Crystal record: Co9Rh (Amm2)

Co9Rh was built from Co9Cu (Amm2; itself made from Co by substitution) by replacing Cu by Rh.

Method
Our DFT code relaxed the cell in PBE, with our DFT code's soft PAW datasets, plane waves to 420 eV, Gaussian smearing of 0.1 eV. A copy was also relaxed with the machine-learned potential PET-OMat-S.

Computing times, on virtual CPUs of a shared Intel Xeon (Granite Rapids) server
Method | k-points | One run
PBE (our DFT code) | 9×9×9 | 91 s on 16 CPUs
PET-OMat-S | n/a | under 1 s on 1 CPU
One run is the wall time to compute the 10-atom cell from scratch, at fixed geometry with those k-points, plus any analysis of its bands, orbitals and charges, which differs between methods.

The density of states is a broadened average over interpolated bands, and can be 20% or more from the value at the Fermi level itself. Bulk Co9Rh was computed with parallel spins. At its relaxed geometry under PBE, the lower of two antiparallel starts ends about 50 meV per magnetic atom higher, and no other order was tried.

Structure
data_Co9Rh
_symmetry_space_group_name_H-M 'Amm2'
_symmetry_Int_Tables_number 38
_cell_length_a 4.076
_cell_length_b 12.651
_cell_length_c 4.375
_cell_angle_alpha 90
_cell_angle_beta 90
_cell_angle_gamma 90
loop_
_atom_site_label
_atom_site_fract_x
_atom_site_fract_y
_atom_site_fract_z
Co1 0.5 0.1041 0.1636
Co2 0 0.2031 0.3325
Co3 0.5 0.3001 0.1635
Co4 0 0.3966 0.3334
Co5 0.5 0 0.6804
Rh1 0 0 0.3334

Properties
Property | Method and value
Formation energy (eV/atom) | PBE gives 0.013, PET-OMat-S gives 0.010
Spin moment per atom (μB) | PBE gives 1.56
Volume per atom (Å³) | PBE gives 11.28, PET-OMat-S gives 11.22
Bulk modulus (GPa) | PET-OMat-S gives 149
Density of states at E_F (states/eV per atom) | PBE gives 0.89

It has no band gap in PBE, and the states at the Fermi level are mainly Co d. Local-orbital PBE in the program CP2K has no result, as it didn't converge within the allowed steps.

Stability
At 0 K, PET-OMat-S finds no imaginary vibration in a supercell of 80 atoms.